Relaxed structures: In3AlS6

In In3AlS6, one In atom in 9 (site 1 of 3) was replaced by Sn or Hg. All runs used one cell of 30 atoms, in which the atoms and the lattice relaxed.

Sn substituting for In (site 1 of 3) in In3AlS6 (R3), 1 in 9, spin-polarized, relaxed in r2SCAN (VASP):
30
Lattice="-3.2393 5.6106 0 3.2393 5.6106 0 0 0 -17.4293" pbc="T T T"
Al 0 3.74 -17.221
S -0.817 5.652 -16.013
S 1.992 7.688 -16.013
S -1.175 9.103 -16.013
Sn 0 0 -14.963
In 0 7.481 -14.145
S 1.344 5.642 -12.967
S -2.265 7.236 -12.967
S 0.921 9.565 -12.967
In 0 3.74 -11.902
Al 0 0 -11.353
S -0.87 1.908 -10.158
S 2.022 3.903 -10.158
S -1.152 5.41 -10.158
In 0 7.481 -9.183
In 0 3.74 -8.297
S 0.919 5.85 -7.196
S -1.872 7.5 -7.196
S 0.952 9.092 -7.196
In 0 0 -6.142
Al 0 7.481 -5.571
S -1.216 5.765 -4.382
S 2.094 7.286 -4.382
S -0.878 9.392 -4.382
In 0 3.74 -3.389
In 0 0 -2.541
S 0.914 2.101 -1.408
S -1.877 3.768 -1.408
S 0.963 5.352 -1.408
In 0 7.481 -0.359

Sn substituting for In (site 1 of 3) in In3AlS6 (R3), 1 in 9, spin-polarized, relaxed in PBEsol (VASP) (doubtful):
30
Lattice="-3.2269 5.5892 0 3.2269 5.5892 0 0 0 -17.3116" pbc="T T T"
Al 0 3.726 -17.1
S -0.774 5.631 -15.876
S 1.964 7.693 -15.876
S -1.19 9.033 -15.876
Sn 0 0 -14.897
In 0 7.452 -14.013
S 1.358 5.613 -12.888
S -2.272 7.196 -12.888
S 0.914 9.548 -12.888
In 0 3.726 -11.838
Al 0 0 -11.277
S -0.858 1.91 -10.092
S 2.002 3.892 -10.092
S -1.144 5.377 -10.092
In 0 7.452 -9.142
In 0 3.726 -8.234
S 0.913 5.841 -7.157
S -1.852 7.467 -7.157
S 0.939 9.049 -7.157
In 0 0 -6.111
Al 0 7.452 -5.531
S -1.221 5.743 -4.353
S 2.091 7.249 -4.353
S -0.869 9.365 -4.353
In 0 3.726 -3.376
In 0 0 -2.517
S 0.909 2.101 -1.398
S -1.862 3.751 -1.398
S 0.953 5.326 -1.398
In 0 7.452 -0.346

Hg substituting for In (site 1 of 3) in In3AlS6 (R3), 1 in 9, spin-polarized, relaxed in r2SCAN (VASP) (doubtful):
30
Lattice="-3.2246 5.5851 0 3.2246 5.5851 0 0 0 -17.5083" pbc="T T T"
Al 0 3.723 -17.306
S -0.757 5.608 -16.023
S 1.971 7.711 -16.023
S -1.214 9.022 -16.023
Hg 0 0 -15.842
In 0 7.447 -14.048
S 0.92 1.607 -13.013
S -2.293 3.985 -13.013
S 1.373 5.578 -13.013
In 0 3.723 -11.934
Al 0 0 -11.435
S -0.865 1.89 -10.166
S 2.02 3.891 -10.166
S -1.155 5.389 -10.166
In 0 7.447 -9.205
In 0 3.723 -8.339
S 0.911 5.82 -7.201
S -1.864 7.471 -7.201
S 0.953 9.049 -7.201
In 0 0 -6.16
Al 0 7.447 -5.585
S -1.208 5.737 -4.385
S 2.085 7.255 -4.385
S -0.877 9.348 -4.385
In 0 3.723 -3.375
In 0 0 -2.568
S 0.915 2.078 -1.395
S -1.882 3.754 -1.395
S 0.968 5.338 -1.395
In 0 7.447 -0.277

Hg substituting for In (site 1 of 3) in In3AlS6 (R3), 1 in 9, spin-polarized, relaxed in PBEsol (VASP):
30
Lattice="-3.2101 5.56 0 3.2101 5.56 0 0 0 -17.3744" pbc="T T T"
Al 0 3.707 -17.158
S -0.756 5.591 -15.885
S 1.956 7.67 -15.885
S -1.201 8.979 -15.885
Hg 0 0 -15.615
In 0 7.413 -13.926
S 0.894 1.583 -12.947
S -2.287 3.995 -12.947
S 1.393 5.543 -12.947
In 0 3.707 -11.874
Al 0 0 -11.342
S -0.853 1.892 -10.1
S 1.998 3.875 -10.1
S -1.145 5.353 -10.1
In 0 7.413 -9.158
In 0 3.707 -8.271
S 0.905 5.806 -7.157
S -1.844 7.433 -7.157
S 0.939 9 -7.157
In 0 0 -6.119
Al 0 7.413 -5.537
S -1.215 5.714 -4.348
S 2.079 7.21 -4.348
S -0.864 9.315 -4.348
In 0 3.707 -3.362
In 0 0 -2.52
S 0.911 2.084 -1.385
S -1.861 3.729 -1.385
S 0.95 5.307 -1.385
In 0 7.413 -0.269
